Relaxed structures: Ga3Al2N4P

A uniaxial stress strained Ga3Al2N4P along [0001]. Positive strain is tensile. Indices refer to the conventional cell of the ordered crystal (R3m). The atoms and the rest of the lattice relaxed, so that the only stress is the imposed one.

Ga3Al2N4P (R3m), relaxed in PBEsol (VASP):
{"group": "R3m", "cell": {"a": 3.254, "c": 40.78}, "sites": [["Al", "3a", 0, 0, 0.0011], ["Al", "3a", 0, 0, 0.3951], ["Ga", "3a", 0, 0, 0.2096], ["Ga", "3a", 0, 0, 0.6057], ["Ga", "3a", 0, 0, 0.7904], ["N", "3a", 0, 0, 0.0478], ["N", "3a", 0, 0, 0.257], ["N", "3a", 0, 0, 0.4417], ["N", "3a", 0, 0, 0.6538], ["P", "3a", 0, 0, 0.8478]]}

Ga3Al2N4P (R3m), -1.2% uniaxial strain along [0001], relaxed in r2SCAN (VASP):
{"group": "R3m", "cell": {"a": 3.269, "c": 40.263}, "sites": [["Al", "3a", 0, 0, 0.6049], ["Al", "3a", 0, 0, 0.9989], ["Ga", "3a", 0, 0, 0.2095], ["Ga", "3a", 0, 0, 0.3946], ["Ga", "3a", 0, 0, 0.7909], ["N", "3a", 0, 0, 0.346], ["N", "3a", 0, 0, 0.5582], ["N", "3a", 0, 0, 0.743], ["N", "3a", 0, 0, 0.9521], ["P", "3a", 0, 0, 0.1519]]}

Ga3Al2N4P (R3m), -1.2% uniaxial strain along [0001], relaxed in PBEsol (VASP):
{"group": "R3m", "cell": {"a": 3.262, "c": 40.29}, "sites": [["Al", "3a", 0, 0, 0.605], ["Al", "3a", 0, 0, 0.999], ["Ga", "3a", 0, 0, 0.2097], ["Ga", "3a", 0, 0, 0.3945], ["Ga", "3a", 0, 0, 0.7906], ["N", "3a", 0, 0, 0.346], ["N", "3a", 0, 0, 0.5582], ["N", "3a", 0, 0, 0.7428], ["N", "3a", 0, 0, 0.9521], ["P", "3a", 0, 0, 0.1521]]}

Ga3Al2N4P (R3m), +1.2% uniaxial strain along [0001], relaxed in r2SCAN (VASP):
{"group": "R3m", "cell": {"a": 3.252, "c": 41.241}, "sites": [["Al", "3a", 0, 0, 0.0013], ["Al", "3a", 0, 0, 0.3952], ["Ga", "3a", 0, 0, 0.2096], ["Ga", "3a", 0, 0, 0.6058], ["Ga", "3a", 0, 0, 0.7905], ["N", "3a", 0, 0, 0.0476], ["N", "3a", 0, 0, 0.2569], ["N", "3a", 0, 0, 0.4413], ["N", "3a", 0, 0, 0.6539], ["P", "3a", 0, 0, 0.848]]}

Ga3Al2N4P (R3m), +1.2% uniaxial strain along [0001], relaxed in PBEsol (VASP):
{"group": "R3m", "cell": {"a": 3.245, "c": 41.269}, "sites": [["Al", "3a", 0, 0, 0.6049], ["Al", "3a", 0, 0, 0.9988], ["Ga", "3a", 0, 0, 0.2096], ["Ga", "3a", 0, 0, 0.3941], ["Ga", "3a", 0, 0, 0.7901], ["N", "3a", 0, 0, 0.3463], ["N", "3a", 0, 0, 0.5585], ["N", "3a", 0, 0, 0.743], ["N", "3a", 0, 0, 0.9524], ["P", "3a", 0, 0, 0.1522]]}

Ga3Al2N4P (R3m), +2.4% uniaxial strain along [0001], relaxed in r2SCAN (VASP):
{"group": "R3m", "cell": {"a": 3.246, "c": 41.73}, "sites": [["Al", "3a", 0, 0, 0.0013], ["Al", "3a", 0, 0, 0.3952], ["Ga", "3a", 0, 0, 0.2097], ["Ga", "3a", 0, 0, 0.606], ["Ga", "3a", 0, 0, 0.7906], ["N", "3a", 0, 0, 0.0474], ["N", "3a", 0, 0, 0.2568], ["N", "3a", 0, 0, 0.4411], ["N", "3a", 0, 0, 0.6538], ["P", "3a", 0, 0, 0.8481]]}

Ga3Al2N4P (R3m), +2.4% uniaxial strain along [0001], relaxed in PBEsol (VASP):
{"group": "R3m", "cell": {"a": 3.232, "c": 41.758}, "sites": [["Al", "3a", 0, 0, 0.6049], ["Al", "3a", 0, 0, 0.9987], ["Ga", "3a", 0, 0, 0.2098], ["Ga", "3a", 0, 0, 0.3938], ["Ga", "3a", 0, 0, 0.7897], ["N", "3a", 0, 0, 0.3463], ["N", "3a", 0, 0, 0.5589], ["N", "3a", 0, 0, 0.7429], ["N", "3a", 0, 0, 0.9526], ["P", "3a", 0, 0, 0.1524]]}

Ga3Al2N4P (R3m), +2.4% uniaxial strain along [0001], other dimensions held, relaxed in r2SCAN (VASP):
{"group": "R3m", "cell": {"a": 3.26, "c": 41.73}, "sites": [["Al", "3a", 0, 0, 0.0013], ["Al", "3a", 0, 0, 0.3952], ["Ga", "3a", 0, 0, 0.2097], ["Ga", "3a", 0, 0, 0.6059], ["Ga", "3a", 0, 0, 0.7905], ["N", "3a", 0, 0, 0.0474], ["N", "3a", 0, 0, 0.2568], ["N", "3a", 0, 0, 0.4412], ["N", "3a", 0, 0, 0.6538], ["P", "3a", 0, 0, 0.8481]]}

Ga3Al2N4P (R3m), +2.4% uniaxial strain along [0001], other dimensions held, relaxed in PBEsol (VASP):
{"group": "R3m", "cell": {"a": 3.254, "c": 41.758}, "sites": [["Al", "3a", 0, 0, 0.6049], ["Al", "3a", 0, 0, 0.9988], ["Ga", "3a", 0, 0, 0.2097], ["Ga", "3a", 0, 0, 0.394], ["Ga", "3a", 0, 0, 0.79], ["N", "3a", 0, 0, 0.3463], ["N", "3a", 0, 0, 0.5587], ["N", "3a", 0, 0, 0.743], ["N", "3a", 0, 0, 0.9526], ["P", "3a", 0, 0, 0.1521]]}
